Relaxed structures: SrAu2O4

In SrAu2O4, a fraction x of the Sr atoms was replaced by Ca. Every composition used one cell of 14 atoms with 2 of these sites, and the atoms and the lattice relaxed.

CaAu2O4 (I41/a), relaxed in PBEsol:
{"group": "I4_1/a", "origin": 2, "cell": {"a": 5.983, "c": 10.035}, "sites": [["Au", "8c", 0, 0, 0], ["Ca", "4b", 0, 0.25, 0.625], ["O", "16f", 0.1574, 0.0453, 0.8257]]}
